Relaxed structures: Pb4SnS3Se2

In Pb4SnS3Se2, every Sn atom was replaced by Cd or Hg. Each began in the structure of Pb4SnS3Se2, and the atoms and the lattice relaxed within its symmetry.

Pb4SnS3Se2 (I4/mmm), unstable to distortion according to a learned potential, relaxed in rSCAN (VASP):
{"group": "I4/mmm", "cell": {"a": 4.257, "c": 30.047}, "sites": [["Pb", "4e", 0, 0, 0.2021], ["Pb", "4e", 0, 0, 0.4009], ["S", "2b", 0, 0, 0.5], ["S", "4e", 0, 0, 0.2995], ["Se", "4e", 0, 0, 0.0988], ["Sn", "2a", 0, 0, 0]]}

Pb4CdS3Se2 (I4/mmm), unstable to distortion according to a learned potential, relaxed in PBEsol (VASP):
{"group": "I4/mmm", "cell": {"a": 4.213, "c": 29.178}, "sites": [["Cd", "2a", 0, 0, 0], ["Pb", "4e", 0, 0, 0.2014], ["Pb", "4e", 0, 0, 0.4046], ["S", "2b", 0, 0, 0.5], ["S", "4e", 0, 0, 0.2986], ["Se", "4e", 0, 0, 0.0923]]}

Pb4CdS3Se2 (I4/mmm), unstable to distortion according to a learned potential, relaxed in rSCAN (VASP):
{"group": "I4/mmm", "cell": {"a": 4.255, "c": 29.505}, "sites": [["Cd", "2a", 0, 0, 0], ["Pb", "4e", 0, 0, 0.2018], ["Pb", "4e", 0, 0, 0.4054], ["S", "2b", 0, 0, 0.5], ["S", "4e", 0, 0, 0.2977], ["Se", "4e", 0, 0, 0.0916]]}

Pb4HgS3Se2 (I4/mmm), unstable to distortion according to a learned potential, relaxed in PBEsol (VASP):
{"group": "I4/mmm", "cell": {"a": 4.226, "c": 29.116}, "sites": [["Hg", "2a", 0, 0, 0], ["Pb", "4e", 0, 0, 0.2014], ["Pb", "4e", 0, 0, 0.405], ["S", "2b", 0, 0, 0.5], ["S", "4e", 0, 0, 0.2987], ["Se", "4e", 0, 0, 0.0931]]}

Pb4HgS3Se2 (I4/mmm), unstable to distortion according to a learned potential, relaxed in rSCAN (VASP):
{"group": "I4/mmm", "cell": {"a": 4.279, "c": 29.412}, "sites": [["Hg", "2a", 0, 0, 0], ["Pb", "4e", 0, 0, 0.2019], ["Pb", "4e", 0, 0, 0.4062], ["S", "2b", 0, 0, 0.5], ["S", "4e", 0, 0, 0.2976], ["Se", "4e", 0, 0, 0.0918]]}
